Relaxed structures: InGa2BAs3P

In InGa2BAs3P, every As atom was replaced by N or Sb. Each began in the structure of InGa2BAs3P, and the atoms and the lattice relaxed within its symmetry.

InGa2BAs3P (Cm), relaxed in r2SCAN+SOC (our DFT code):
{"group": "Cm", "cell": {"a": 13.0, "b": 3.883, "c": 6.753, "beta": 99.37}, "sites": [["As", "2a", 0.1931, 0, 0.0935], ["As", "2a", 0.4095, 0.5, 0.2942], ["As", "2a", 0.4412, 0, 0.826], ["B", "2a", 0.2479, 0.5, 0.2597], ["Ga", "2a", 0.0012, 0, 0.0147], ["Ga", "2a", 0.252, 0, 0.7416], ["In", "2a", 0.0041, 0.5, 0.4893], ["P", "2a", 0.2009, 0.5, 0.531]]}

InGa2BAs3P (Cm), relaxed in HISS (our DFT code):
{"group": "Cm", "cell": {"a": 12.922, "b": 3.855, "c": 6.715, "beta": 99.37}, "sites": [["As", "2a", 0.1935, 0, 0.0938], ["As", "2a", 0.4098, 0.5, 0.2947], ["As", "2a", 0.4412, 0, 0.8256], ["B", "2a", 0.2478, 0.5, 0.2589], ["Ga", "2a", 0.0014, 0, 0.0149], ["Ga", "2a", 0.2519, 0, 0.7416], ["In", "2a", 0.0039, 0.5, 0.4895], ["P", "2a", 0.2005, 0.5, 0.5311]]}

InGa2BAs3P (Cm), relaxed in LDA (CP2K):
{"group": "Cm", "cell": {"a": 12.886, "b": 3.841, "c": 6.685, "beta": 99.39}, "sites": [["As", "2a", 0.1938, 0, 0.0946], ["As", "2a", 0.4087, 0.5, 0.2942], ["As", "2a", 0.4412, 0, 0.8261], ["B", "2a", 0.2473, 0.5, 0.259], ["Ga", "2a", 0.002, 0, 0.016], ["Ga", "2a", 0.2516, 0, 0.7412], ["In", "2a", 0.0044, 0.5, 0.4892], ["P", "2a", 0.2009, 0.5, 0.5297]]}

InGa2BPN3 (Cm), unstable to distortion according to a learned potential, relaxed in PBEsol (our DFT code):
{"group": "Cm", "cell": {"a": 10.786, "b": 3.269, "c": 5.782, "beta": 100.87}, "sites": [["B", "2a", 0.2397, 0, 0.7757], ["Ga", "2a", 0.2357, 0.5, 0.1991], ["Ga", "2a", 0.4898, 0.5, 0.9874], ["In", "2a", 0.0306, 0.5, 0.514], ["N", "2a", 0.0521, 0.5, 0.1536], ["N", "2a", 0.099, 0, 0.7415], ["N", "2a", 0.302, 0.5, 0.9075], ["P", "2a", 0.3011, 0, 0.4713]]}

InGa2BPN3 (Cm), unstable to distortion according to a learned potential, relaxed in HISS (our DFT code):
{"group": "Cm", "cell": {"a": 10.718, "b": 3.262, "c": 5.741, "beta": 100.86}, "sites": [["B", "2a", 0.2394, 0, 0.7743], ["Ga", "2a", 0.2351, 0.5, 0.1985], ["Ga", "2a", 0.4901, 0.5, 0.9886], ["In", "2a", 0.0311, 0.5, 0.5153], ["N", "2a", 0.0519, 0.5, 0.1548], ["N", "2a", 0.0982, 0, 0.7397], ["N", "2a", 0.3025, 0.5, 0.9096], ["P", "2a", 0.3016, 0, 0.4693]]}

InGa2BPN3 (Cm), unstable to distortion according to a learned potential, relaxed in HSE06 (our DFT code):
{"group": "Cm", "cell": {"a": 10.781, "b": 3.283, "c": 5.779, "beta": 100.92}, "sites": [["B", "2a", 0.2392, 0, 0.7742], ["Ga", "2a", 0.2354, 0.5, 0.1985], ["Ga", "2a", 0.4899, 0.5, 0.9884], ["In", "2a", 0.0312, 0.5, 0.515], ["N", "2a", 0.0519, 0.5, 0.1543], ["N", "2a", 0.0987, 0, 0.7404], ["N", "2a", 0.3023, 0.5, 0.9087], ["P", "2a", 0.3015, 0, 0.4704]]}

InGa2BPN3 (Cm), unstable to distortion according to a learned potential, relaxed in LDA (CP2K):
{"group": "Cm", "cell": {"a": 10.741, "b": 3.25, "c": 5.752, "beta": 100.77}, "sites": [["B", "2a", 0.2402, 0, 0.7755], ["Ga", "2a", 0.2359, 0.5, 0.1999], ["Ga", "2a", 0.4899, 0.5, 0.9872], ["In", "2a", 0.0296, 0.5, 0.5143], ["N", "2a", 0.0523, 0.5, 0.154], ["N", "2a", 0.0993, 0, 0.7413], ["N", "2a", 0.302, 0.5, 0.907], ["P", "2a", 0.3009, 0, 0.4708]]}

InGa2BSb3P (Cm), relaxed in PBEsol (our DFT code):
{"group": "Cm", "cell": {"a": 13.851, "b": 4.069, "c": 7.162, "beta": 99.41}, "sites": [["B", "2a", 0.2435, 0.5, 0.2735], ["Ga", "2a", 0.2472, 0, 0.722], ["Ga", "2a", 0.499, 0.5, 0.0192], ["In", "2a", 0.0172, 0.5, 0.4912], ["P", "2a", 0.2012, 0.5, 0.5262], ["Sb", "2a", 0.1923, 0, 0.0968], ["Sb", "2a", 0.4099, 0.5, 0.3051], ["Sb", "2a", 0.4397, 0, 0.8159]]}

InGa2BSb3P (Cm), relaxed in r2SCAN+SOC (our DFT code):
{"group": "Cm", "cell": {"a": 13.883, "b": 4.118, "c": 7.183, "beta": 99.48}, "sites": [["B", "2a", 0.2439, 0.5, 0.274], ["Ga", "2a", 0.2483, 0, 0.7224], ["Ga", "2a", 0.498, 0.5, 0.0172], ["In", "2a", 0.016, 0.5, 0.4903], ["P", "2a", 0.201, 0.5, 0.5284], ["Sb", "2a", 0.1914, 0, 0.0952], ["Sb", "2a", 0.4112, 0.5, 0.3055], ["Sb", "2a", 0.4403, 0, 0.8171]]}

InGa2BSb3P (Cm), relaxed in HISS (our DFT code):
{"group": "Cm", "cell": {"a": 13.78, "b": 4.091, "c": 7.117, "beta": 99.48}, "sites": [["B", "2a", 0.2442, 0.5, 0.2727], ["Ga", "2a", 0.2488, 0, 0.723], ["Ga", "2a", 0.4979, 0.5, 0.0167], ["In", "2a", 0.0153, 0.5, 0.4897], ["P", "2a", 0.2004, 0.5, 0.5294], ["Sb", "2a", 0.1916, 0, 0.0954], ["Sb", "2a", 0.4114, 0.5, 0.306], ["Sb", "2a", 0.4405, 0, 0.8171]]}

InGa2BSb3P (Cm), relaxed in HSE06 (our DFT code):
{"group": "Cm", "cell": {"a": 13.867, "b": 4.113, "c": 7.166, "beta": 99.43}, "sites": [["B", "2a", 0.2439, 0.5, 0.2732], ["Ga", "2a", 0.2488, 0, 0.7229], ["Ga", "2a", 0.498, 0.5, 0.0175], ["In", "2a", 0.0155, 0.5, 0.4889], ["P", "2a", 0.2005, 0.5, 0.5283], ["Sb", "2a", 0.1918, 0, 0.0966], ["Sb", "2a", 0.4107, 0.5, 0.306], ["Sb", "2a", 0.4408, 0, 0.8167]]}

InGa2BSb3P (Cm), relaxed in LDA (CP2K):
{"group": "Cm", "cell": {"a": 13.734, "b": 4.049, "c": 7.105, "beta": 99.44}, "sites": [["B", "2a", 0.2438, 0.5, 0.2734], ["Ga", "2a", 0.2472, 0, 0.7225], ["Ga", "2a", 0.4988, 0.5, 0.0183], ["In", "2a", 0.0167, 0.5, 0.4915], ["P", "2a", 0.2012, 0.5, 0.5269], ["Sb", "2a", 0.192, 0, 0.0958], ["Sb", "2a", 0.4106, 0.5, 0.3052], ["Sb", "2a", 0.4397, 0, 0.8165]]}

InGa2BSb3P (Cm), held on the lattice of InGa2BAs3P, relaxed in r2SCAN (our DFT code):
{"group": "Cm", "cell": {"a": 13.001, "b": 3.885, "c": 6.753, "beta": 99.39}, "sites": [["B", "2a", 0.242, 0.5, 0.2545], ["Ga", "2a", 0.2433, 0, 0.714], ["Ga", "2a", 0.4996, 0.5, 0.03], ["In", "2a", 0.0205, 0.5, 0.5048], ["P", "2a", 0.2045, 0.5, 0.5199], ["Sb", "2a", 0.193, 0, 0.0802], ["Sb", "2a", 0.4105, 0.5, 0.319], ["Sb", "2a", 0.4366, 0, 0.8275]]}

InGa2BSb3P (Cm), held on the lattice of InGa2BAs3P, relaxed in PBEsol (our DFT code):
{"group": "Cm", "cell": {"a": 12.973, "b": 3.866, "c": 6.724, "beta": 99.41}, "sites": [["B", "2a", 0.2422, 0.5, 0.2982], ["Ga", "2a", 0.2422, 0, 0.7607], ["Ga", "2a", 0.4997, 0.5, 0.9874], ["In", "2a", 0.0236, 0.5, 0.4544], ["P", "2a", 0.2072, 0.5, 0.5655], ["Sb", "2a", 0.1907, 0, 0.1257], ["Sb", "2a", 0.4071, 0.5, 0.278], ["Sb", "2a", 0.4374, 0, 0.7801]]}

InGa2BSb3P (Cm), held on the lattice of InGa2BAs3P, relaxed in HISS (our DFT code):
{"group": "Cm", "cell": {"a": 12.922, "b": 3.856, "c": 6.714, "beta": 99.38}, "sites": [["B", "2a", 0.2419, 0.5, 0.2605], ["Ga", "2a", 0.2445, 0, 0.722], ["Ga", "2a", 0.4991, 0.5, 0.0234], ["In", "2a", 0.0194, 0.5, 0.496], ["P", "2a", 0.2041, 0.5, 0.5275], ["Sb", "2a", 0.1926, 0, 0.0873], ["Sb", "2a", 0.4102, 0.5, 0.3127], ["Sb", "2a", 0.4381, 0, 0.8207]]}

InGa2BSb3P (Cm), held on the lattice of InGa2BAs3P, relaxed in HSE06 (our DFT code):
{"group": "Cm", "cell": {"a": 13.005, "b": 3.88, "c": 6.755, "beta": 99.35}, "sites": [["B", "2a", 0.2417, 0.5, 0.2562], ["Ga", "2a", 0.2443, 0, 0.717], ["Ga", "2a", 0.4993, 0.5, 0.0287], ["In", "2a", 0.0198, 0.5, 0.5003], ["P", "2a", 0.2041, 0.5, 0.522], ["Sb", "2a", 0.1931, 0, 0.0835], ["Sb", "2a", 0.4098, 0.5, 0.3175], ["Sb", "2a", 0.4379, 0, 0.8248]]}

InGa2BSb3P (Cm), held on the lattice of InGa2BAs3P, relaxed in LDA (CP2K):
{"group": "Cm", "cell": {"a": 12.884, "b": 3.843, "c": 6.684, "beta": 99.42}, "sites": [["B", "2a", 0.2423, 0.5, 0.2452], ["Ga", "2a", 0.0012, 0, 0.0391], ["Ga", "2a", 0.2417, 0, 0.7046], ["In", "2a", 0.0215, 0.5, 0.5163], ["P", "2a", 0.2045, 0.5, 0.5096], ["Sb", "2a", 0.1941, 0, 0.0723], ["Sb", "2a", 0.4104, 0.5, 0.327], ["Sb", "2a", 0.4343, 0, 0.8359]]}
